Relaxed structures: Te2Se

A uniaxial stress strained Te2Se along [1-100]. Positive strain is tensile. The atoms and the rest of the lattice relaxed, so that the only stress is the imposed one.

Te2Se (P63mc), relaxed in HSE06+D3 (VASP):
{"group": "P6_3mc", "cell": {"a": 4.04, "c": 12.668}, "sites": [["Se", "2b", "1/3", "2/3", 0.2708], ["Te", "2a", 0, 0, 0.4994], ["Te", "2b", "1/3", "2/3", 0.6454]]}

Te2Se (P63mc), +1% uniaxial strain along [1-100], relaxed in HSE06+D3 (VASP):
{"group": "Cmc2_1", "cell": {"a": 4.03, "b": 7.067, "c": 12.624}, "sites": [["Se", "4a", 0, 0.3336, 0.7293], ["Te", "4a", 0, 0.002, 0.5005], ["Te", "4a", 0, 0.3323, 0.3545]]}

Te2Se (P63mc), +1% uniaxial strain along [1-100], relaxed in rVV10 (our DFT code):
{"group": "Cmc2_1", "cell": {"a": 4.171, "b": 7.317, "c": 12.379}, "sites": [["Se", "4a", 0, 0.3331, 0.7216], ["Te", "4a", 0, 0.0027, 0.5083], ["Te", "4a", 0, 0.3339, 0.3545]]}

Te2Se (P63mc), +1% uniaxial strain along [1-100], relaxed in r2SCAN+D3(BJ) (our DFT code):
{"group": "Cmc2_1", "cell": {"a": 4.063, "b": 7.126, "c": 12.637}, "sites": [["Se", "4a", 0, 0.3334, 0.7278], ["Te", "4a", 0, 0.0025, 0.502], ["Te", "4a", 0, 0.3335, 0.3545]]}

Te2Se (P63mc), +1% uniaxial strain along [1-100], relaxed in LDA (CP2K):
{"group": "Cmc2_1", "cell": {"a": 4.062, "b": 7.124, "c": 11.965}, "sites": [["Se", "4a", 0, 0.3333, 0.7187], ["Te", "4a", 0, 0.0027, 0.5116], ["Te", "4a", 0, 0.3342, 0.354]]}

Te2Se (P63mc), +2% uniaxial strain along [1-100], relaxed in HSE06+D3 (VASP):
{"group": "Cmc2_1", "cell": {"a": 4.021, "b": 7.137, "c": 12.575}, "sites": [["Se", "4a", 0, 0.3334, 0.7294], ["Te", "4a", 0, 0.0044, 0.5005], ["Te", "4a", 0, 0.3318, 0.3544]]}

Te2Se (P63mc), +2% uniaxial strain along [1-100], relaxed in rVV10 (our DFT code):
{"group": "Cmc2_1", "cell": {"a": 4.161, "b": 7.389, "c": 12.323}, "sites": [["Se", "4a", 0, 0.3331, 0.7215], ["Te", "4a", 0, 0.005, 0.5084], ["Te", "4a", 0, 0.3341, 0.3544]]}

Te2Se (P63mc), +2% uniaxial strain along [1-100], relaxed in r2SCAN+D3(BJ) (our DFT code):
{"group": "Cmc2_1", "cell": {"a": 4.055, "b": 7.196, "c": 12.58}, "sites": [["Se", "4a", 0, 0.3333, 0.7278], ["Te", "4a", 0, 0.0049, 0.5021], ["Te", "4a", 0, 0.3337, 0.3545]]}

Te2Se (P63mc), +2% uniaxial strain along [1-100], relaxed in LDA (CP2K):
{"group": "Cmc2_1", "cell": {"a": 4.052, "b": 7.194, "c": 11.912}, "sites": [["Se", "4a", 0, 0.3333, 0.7187], ["Te", "4a", 0, 0.005, 0.5117], ["Te", "4a", 0, 0.3345, 0.354]]}

Te2Se (P63mc), +3% uniaxial strain along [1-100], relaxed in HSE06+D3 (VASP):
{"group": "Cmc2_1", "cell": {"a": 4.013, "b": 7.207, "c": 12.528}, "sites": [["Se", "4a", 0, 0.3348, 0.7294], ["Te", "4a", 0, 0.0043, 0.5004], ["Te", "4a", 0, 0.3273, 0.3544]]}

Te2Se (P63mc), +3% uniaxial strain along [1-100], relaxed in rVV10 (our DFT code):
{"group": "Cmc2_1", "cell": {"a": 4.152, "b": 7.462, "c": 12.264}, "sites": [["Se", "4a", 0, 0.3333, 0.7214], ["Te", "4a", 0, 0.0069, 0.5085], ["Te", "4a", 0, 0.3339, 0.3544]]}

Te2Se (P63mc), +3% uniaxial strain along [1-100], relaxed in r2SCAN+D3(BJ) (our DFT code):
{"group": "Cmc2_1", "cell": {"a": 4.047, "b": 7.267, "c": 12.521}, "sites": [["Se", "4a", 0, 0.3333, 0.7277], ["Te", "4a", 0, 0.007, 0.5021], ["Te", "4a", 0, 0.3337, 0.3544]]}

Te2Se (P63mc), +3% uniaxial strain along [1-100], relaxed in LDA (GPAW):
{"group": "Cmc2_1", "cell": {"a": 3.994, "b": 7.173, "c": 11.819}, "sites": [["Se", "4a", 0, 0.3337, 0.7187], ["Te", "4a", 0, 0.007, 0.5113], ["Te", "4a", 0, 0.3347, 0.3543]]}

Te2Se (P63mc), +3% uniaxial strain along [1-100], other dimensions held, relaxed in HSE06+D3 (VASP):
{"group": "Cmc2_1", "cell": {"a": 4.039, "b": 7.207, "c": 12.678}, "sites": [["Se", "4a", 0, 0.3342, 0.7316], ["Te", "4a", 0, 0.0043, 0.4983], ["Te", "4a", 0, 0.3296, 0.3544]]}

Te2Se (P63mc), +3% uniaxial strain along [1-100], other dimensions held, relaxed in rVV10 (our DFT code):
{"group": "Cmc2_1", "cell": {"a": 4.182, "b": 7.462, "c": 12.429}, "sites": [["Se", "4a", 0, 0.3335, 0.7235], ["Te", "4a", 0, 0.0053, 0.5064], ["Te", "4a", 0, 0.3334, 0.3544]]}

Te2Se (P63mc), +3% uniaxial strain along [1-100], other dimensions held, relaxed in r2SCAN+D3(BJ) (our DFT code):
{"group": "Cmc2_1", "cell": {"a": 4.073, "b": 7.267, "c": 12.68}, "sites": [["Se", "4a", 0, 0.3337, 0.7298], ["Te", "4a", 0, 0.0052, 0.5001], ["Te", "4a", 0, 0.3328, 0.3544]]}

Te2Se (P63mc), +3% uniaxial strain along [1-100], other dimensions held, relaxed in LDA (CP2K):
{"group": "Cmc2_1", "cell": {"a": 4.072, "b": 7.265, "c": 12.015}, "sites": [["Se", "4a", 0, 0.3332, 0.7208], ["Te", "4a", 0, 0.006, 0.5095], ["Te", "4a", 0, 0.3348, 0.354]]}
